Relaxed structures: W2As3

In W2As3, one W atom in 12 (6-fold site) was replaced by Li, Co or Ni. All runs used one cell of 30 atoms, in which the atoms and the lattice relaxed.

Li substituting for W (6-fold site) in W2As3 (C2/m), 1 in 12, relaxed in r2SCAN:
30
Lattice="6.6668 -5.0112 -0.0391 -6.6668 -5.0112 0.0391 -1.143 -5.0112 -7.8807" pbc="T T T"
W 1.515 -11.62 -6.899
As -0.5 -10.022 -6.867
W 1.515 -8.424 -6.899
As -0.438 -13.339 -6.779
Li -5.186 -10.022 -6.793
As -0.438 -6.706 -6.779
As -3.332 -11.779 -6.445
As 3.383 -10.022 -6.438
As -3.332 -8.266 -6.445
W -1.197 -11.677 -4.964
W -1.197 -8.368 -4.964
W -1.161 -5.011 -4.944
As 1.333 -8.347 -4.318
As -5.334 -6.686 -4.279
As 1.303 -5.011 -4.223
As -2.482 -10.022 -3.574
As 4.16 -8.333 -3.643
As -2.507 -6.7 -3.604
W 0.06 -10.022 -2.918
W -0.001 -6.732 -2.918
W -0.001 -3.29 -2.918
As -4.375 -5.011 -1.561
As 2.157 -6.672 -1.479
As 2.157 -3.35 -1.479
As -0.635 -8.384 -0.999
W -2.635 -6.737 -1.011
As -0.747 -5.011 -1.02
W 4.037 -5.011 -1.042
W -2.635 -3.286 -1.011
As -0.635 -1.638 -0.999

Li substituting for W (6-fold site) in W2As3 (C2/m), 1 in 12, relaxed in PBEsol:
30
Lattice="6.6463 -4.9019 -0.0239 -6.6463 -4.9019 0.0239 -1.1574 -4.9019 -7.8721" pbc="T T T"
W 1.5 -11.37 -6.885
As -0.511 -9.804 -6.868
W 1.5 -8.238 -6.885
As -0.437 -13.06 -6.777
Li -5.161 -9.804 -6.825
As -0.437 -6.548 -6.777
As -3.312 -11.499 -6.432
As 3.384 -9.804 -6.412
As -3.312 -8.108 -6.432
W -1.197 -11.422 -4.966
W -1.197 -8.185 -4.966
W -1.163 -4.902 -4.946
As 1.344 -8.162 -4.325
As -5.302 -6.544 -4.301
As 1.318 -4.902 -4.249
As -2.509 -9.804 -3.556
As 4.11 -8.147 -3.611
As -2.537 -6.559 -3.587
W 0.047 -9.804 -2.902
W -0.017 -6.579 -2.901
W -0.017 -3.225 -2.901
As -4.406 -4.902 -1.579
As 2.117 -6.526 -1.477
As 2.117 -3.278 -1.477
As -0.639 -8.198 -0.986
W -2.638 -6.583 -1.012
As -0.744 -4.902 -1.018
W 4.016 -4.902 -1.029
W -2.638 -3.221 -1.012
As -0.639 -1.606 -0.986

Co substituting for W (6-fold site) in W2As3 (C2/m), 1 in 12, relaxed in r2SCAN:
30
Lattice="6.5886 -5.0332 0.005 -6.5886 -5.0332 -0.005 -1.1814 -5.0332 -7.8205" pbc="T T T"
As -0.371 -13.45 -6.762
W 1.441 -11.607 -6.827
Co -5.155 -10.066 -6.831
As -0.582 -10.066 -6.825
W 1.441 -8.526 -6.827
As -0.371 -6.683 -6.762
As -3.426 -11.76 -6.363
As -3.426 -8.373 -6.363
As 3.325 -10.066 -6.343
W -1.212 -11.721 -4.923
W -1.212 -8.412 -4.923
W -1.175 -5.033 -4.893
As 1.319 -8.412 -4.258
As -5.269 -6.687 -4.263
As 1.347 -5.033 -4.31
As -2.521 -10.066 -3.568
As 4.069 -8.37 -3.57
As -2.519 -6.729 -3.575
W 0.003 -10.066 -2.888
W 0.005 -6.715 -2.936
W 0.005 -3.352 -2.936
As 2.13 -6.695 -1.475
As 2.13 -3.372 -1.475
As -4.402 -5.033 -1.421
As -0.631 -8.404 -0.992
W -2.636 -6.761 -0.983
As -0.737 -5.033 -1.043
W 3.976 -5.033 -0.998
W -2.636 -3.305 -0.983
As -0.631 -1.663 -0.992

Co substituting for W (6-fold site) in W2As3 (C2/m), 1 in 12, relaxed in PBEsol:
30
Lattice="6.5741 -4.9289 0.0191 -6.5741 -4.9289 -0.0191 -1.1957 -4.9289 -7.8064" pbc="T T T"
W 1.427 -11.39 -6.807
Co -5.108 -9.858 -6.846
As -0.584 -9.858 -6.82
W 1.427 -8.326 -6.807
As -0.38 -13.192 -6.749
As -0.38 -6.524 -6.749
As -3.391 -11.506 -6.346
As 3.317 -9.858 -6.319
As -3.391 -8.21 -6.346
W -1.212 -11.483 -4.928
W -1.212 -8.233 -4.928
W -1.192 -4.929 -4.885
As 1.331 -8.235 -4.258
As -5.244 -6.552 -4.277
As 1.351 -4.929 -4.316
As -2.542 -9.858 -3.554
As -2.554 -6.596 -3.557
As 4.02 -8.191 -3.538
W -0.009 -9.858 -2.873
W -0.015 -6.573 -2.918
W -0.015 -3.284 -2.918
As 2.091 -6.555 -1.47
As 2.091 -3.303 -1.47
As -4.434 -4.929 -1.448
As -0.638 -8.227 -0.98
W -2.64 -6.608 -0.989
As -0.735 -4.929 -1.035
W 3.962 -4.929 -0.994
W -2.64 -3.25 -0.989
As -0.638 -1.63 -0.98

Ni substituting for W (6-fold site) in W2As3 (C2/m), 1 in 12, relaxed in r2SCAN:
30
Lattice="6.6061 -5.0314 -0.0044 -6.6061 -5.0314 0.0044 -1.1735 -5.0314 -7.8312" pbc="T T T"
As -0.389 -13.426 -6.761
W 1.454 -11.609 -6.841
Ni -5.12 -10.063 -6.816
As -0.572 -10.063 -6.833
W 1.454 -8.517 -6.841
As -0.389 -6.699 -6.761
As -3.402 -11.783 -6.378
As 3.34 -10.063 -6.363
As -3.402 -8.343 -6.378
W -1.216 -11.719 -4.929
W -1.216 -8.407 -4.929
W -1.167 -5.031 -4.91
As 1.318 -8.408 -4.272
As -5.289 -6.686 -4.268
As 1.343 -5.031 -4.275
As -2.517 -10.063 -3.57
As 4.087 -8.369 -3.585
As -2.519 -6.725 -3.581
W 0.019 -10.063 -2.885
W 0.001 -6.73 -2.933
W 0.001 -3.332 -2.933
As 2.133 -6.693 -1.475
As -4.395 -5.031 -1.46
As 2.133 -3.37 -1.475
As -0.633 -8.406 -0.996
W -2.636 -6.763 -0.987
As -0.746 -5.031 -1.041
W 3.988 -5.031 -1.009
W -2.636 -3.3 -0.987
As -0.633 -1.657 -0.996

Ni substituting for W (6-fold site) in W2As3 (C2/m), 1 in 12, relaxed in PBEsol:
30
Lattice="6.5865 -4.9362 0.0134 -6.5865 -4.9362 -0.0134 -1.1911 -4.9362 -7.8146" pbc="T T T"
W 1.435 -11.4 -6.818
Ni -5.079 -9.872 -6.833
As -0.585 -9.872 -6.826
W 1.435 -8.344 -6.818
As -0.392 -13.189 -6.747
As -0.392 -6.555 -6.747
As -3.373 -11.557 -6.361
As -3.373 -8.188 -6.361
As 3.331 -9.872 -6.332
W -1.218 -11.502 -4.928
W -1.218 -8.243 -4.928
W -1.181 -4.936 -4.9
As 1.327 -8.246 -4.27
As -5.26 -6.562 -4.283
As 1.346 -4.936 -4.284
As -2.54 -9.872 -3.556
As -2.554 -6.603 -3.563
As 4.033 -8.206 -3.55
W 0.003 -9.872 -2.871
W -0.02 -6.6 -2.914
W -0.02 -3.273 -2.914
As 2.093 -6.564 -1.473
As -4.425 -4.936 -1.487
As 2.093 -3.308 -1.473
As -0.638 -8.244 -0.981
W -2.64 -6.624 -0.991
As -0.746 -4.936 -1.036
W 3.971 -4.936 -1
W -2.64 -3.248 -0.991
As -0.638 -1.629 -0.981
